Relaxed structures: PdPt2Al

In PdPt2Al, every Pt atom was replaced by Mg, Ni or La. Each began in the structure of PdPt2Al, and the atoms and the lattice relaxed within its symmetry.

PdPt2Al (P4/mmm), relaxed in OFR2 (VASP):
{"group": "P4/mmm", "cell": {"a": 3.892, "c": 3.82}, "sites": [["Al", "1a", 0, 0, 0], ["Pd", "1c", 0.5, 0.5, 0], ["Pt", "2e", 0, 0.5, 0.5]]}

Mg2PdAl (P4/mmm), unstable to distortion according to a learned potential, relaxed in OFR2 (VASP):
{"group": "P4/mmm", "cell": {"a": 4.033, "c": 4.074}, "sites": [["Al", "1a", 0, 0, 0], ["Mg", "2e", 0, 0.5, 0.5], ["Pd", "1c", 0.5, 0.5, 0]]}

Ni2PdAl (P4/mmm), spin-polarized, relaxed in OFR2 (VASP):
{"group": "P4/mmm", "cell": {"a": 3.614, "c": 3.699}, "sites": [["Al", "1a", 0, 0, 0], ["Ni", "2e", 0, 0.5, 0.5], ["Pd", "1c", 0.5, 0.5, 0]]}

La2PdAl (P4/mmm), unstable to distortion according to a learned potential, relaxed in r2SCAN (VASP) (doubtful: it relaxed to a cell whose proportions differ from the given one's by over 8%):
{"group": "P4/mmm", "cell": {"a": 5.141, "c": 3.968}, "sites": [["Al", "1a", 0, 0, 0], ["La", "2e", 0, 0.5, 0.5], ["Pd", "1c", 0.5, 0.5, 0]]}

La2PdAl (P4/mmm), unstable to distortion according to a learned potential, relaxed in OFR2 (VASP):
{"group": "P4/mmm", "cell": {"a": 4.992, "c": 4.043}, "sites": [["Al", "1a", 0, 0, 0], ["La", "2e", 0, 0.5, 0.5], ["Pd", "1c", 0.5, 0.5, 0]]}

Ni2PdAl (P4/mmm), held on the lattice of PdPt2Al, spin-polarized, relaxed in PBEsol (VASP):
{"group": "P4/mmm", "cell": {"a": 3.884, "c": 3.821}, "sites": [["Al", "1a", 0, 0, 0], ["Ni", "2e", 0, 0.5, 0.5], ["Pd", "1c", 0.5, 0.5, 0]]}

Ni2PdAl (P4/mmm), held on the lattice of PdPt2Al, spin-polarized, relaxed in r2SCAN (VASP):
{"group": "P4/mmm", "cell": {"a": 3.909, "c": 3.835}, "sites": [["Al", "1a", 0, 0, 0], ["Ni", "2e", 0, 0.5, 0.5], ["Pd", "1c", 0.5, 0.5, 0]]}

Ni2PdAl (P4/mmm), held on the lattice of PdPt2Al, spin-polarized, relaxed in OFR2 (VASP):
{"group": "P4/mmm", "cell": {"a": 3.892, "c": 3.82}, "sites": [["Al", "1a", 0, 0, 0], ["Ni", "2e", 0, 0.5, 0.5], ["Pd", "1c", 0.5, 0.5, 0]]}
